Relaxed structures: MnFeCo2

Biaxial strain was applied to MnFeCo2 in the (001) plane. Positive strain is tensile. Indices refer to the conventional cell of the ordered crystal (Imm2). The atoms and the rest of the lattice relaxed, so that the only stress is the imposed one.

MnFeCo2 (Imm2), -2.4% biaxial strain in the (001) plane, spin-polarized, relaxed in PBEsol (VASP):
{"group": "Imm2", "cell": {"a": 2.724, "b": 3.863, "c": 8.107}, "sites": [["Co", "2a", 0, 0, 0.0006], ["Co", "2b", 0, 0.5, 0.2479], ["Fe", "2a", 0, 0, 0.5018], ["Mn", "2b", 0, 0.5, 0.7497]]}

MnFeCo2 (Imm2), -1.2% biaxial strain in the (001) plane, spin-polarized, relaxed in PBEsol (VASP):
{"group": "Imm2", "cell": {"a": 2.758, "b": 3.911, "c": 8.064}, "sites": [["Co", "2a", 0, 0, 0.9995], ["Co", "2b", 0, 0.5, 0.2486], ["Fe", "2a", 0, 0, 0.5029], ["Mn", "2b", 0, 0.5, 0.7491]]}

MnFeCo2 (Imm2), +1.2% biaxial strain in the (001) plane, spin-polarized, relaxed in PBEsol (VASP):
{"group": "Imm2", "cell": {"a": 2.825, "b": 4.006, "c": 7.959}, "sites": [["Co", "2a", 0, 0, 0.9978], ["Co", "2b", 0, 0.5, 0.2494], ["Fe", "2a", 0, 0, 0.5046], ["Mn", "2b", 0, 0.5, 0.7482]]}

MnFeCo2 (Imm2), +2.4% biaxial strain in the (001) plane, spin-polarized, relaxed in PBEsol (VASP):
{"group": "Imm2", "cell": {"a": 2.858, "b": 4.053, "c": 7.898}, "sites": [["Co", "2a", 0, 0, 0.9972], ["Co", "2b", 0, 0.5, 0.2496], ["Fe", "2a", 0, 0, 0.5054], ["Mn", "2b", 0, 0.5, 0.7478]]}

MnFeCo2 (Imm2), +2.4% biaxial strain in the (001) plane, other dimensions held, spin-polarized, relaxed in PBEsol (VASP):
{"group": "Imm2", "cell": {"a": 2.858, "b": 4.053, "c": 8.016}, "sites": [["Co", "2a", 0, 0, 0.9966], ["Co", "2b", 0, 0.5, 0.2499], ["Fe", "2a", 0, 0, 0.506], ["Mn", "2b", 0, 0.5, 0.7476]]}
